Monoclinic Pb2Si5Ge3O18 from first principles

Pb2Si5Ge3O18 was modelled from BaSi4O9 (P-6c2) by replacing Ba by Pb, then replacing 37.5% of the Si by Ge in an ordered pattern.

r2SCAN: meta-GGA DFT (VASP), gave the structure
HSE06: hybrid DFT (VASP), at the r2SCAN geometry
PBEsol: plane-wave DFT (VASP), relaxed for itself

Computing times, on virtual CPUs of a shared Intel Xeon server
Method | k-points | One run
r2SCAN (VASP) | 4×4×2 | not given
r2SCAN (GPAW) | 4×4×2 | 39 min on 8 CPUs
PBEsol (VASP) | 4×4×2 | not given
HSE06 (VASP) | 2×2×1 | not given
One run is the wall time to compute the 28-atom cell from scratch, at fixed geometry with those k-points, plus any analysis of its bands, orbitals and charges, which differs between methods.

Spin-orbit coupling is left out of the properties listed below, though the crystal holds Pb.

The crystal is monoclinic, Pm (No. 6), with a = 6.431 Å, b = 9.616 Å, c = 6.529 Å, β = 118.8°. Its sites are O 1a (0.722, 0, 0.597), 1a (0.401, 0, 0.147), 1a (0.853, 0, 0.235), 1b (0.380, 1/2, 0.254), 1b (0.873, 1/2, 0.599), 1b (0.771, 1/2, 0.148), 2c (0.551, 0.140, 0.882), 2c (0.099, 0.153, 0.679), 2c (0.315, 0.140, 0.439), 2c (0.134, 0.360, 0.450), 2c (0.319, 0.348, 0.891), 2c (0.582, 0.347, 0.695); Si 2c (0.334, 0.247, 0.668), 1a (0.438, 0, 0.415), 1a (0.575, 0, 0.026), 1b (0.987, 1/2, 0.422); Ge 1a (0.961, 0, 0.537), 1b (0.460, 1/2, 0.031), 1b (0.579, 1/2, 0.552); Pb 2c (0.000, 0.250, 0.981).

Band gap (eV): r2SCAN gives 3.56, HSE06 gives 4.68, PBEsol gives 3.15
Formation energy (eV/atom): r2SCAN gives −2.368, PBEsol gives −2.248
Volume per atom (Å³): r2SCAN gives 12.64, PBEsol gives 12.64
Harmonic-mean electron mass (m_e): r2SCAN gives 0.868, PBEsol gives 0.846

In r2SCAN the gap is indirect; the valence edge is mainly O p.

At 0 K, the machine-learned potential MACE-MPA-0 finds a vibration that is very soft or unstable.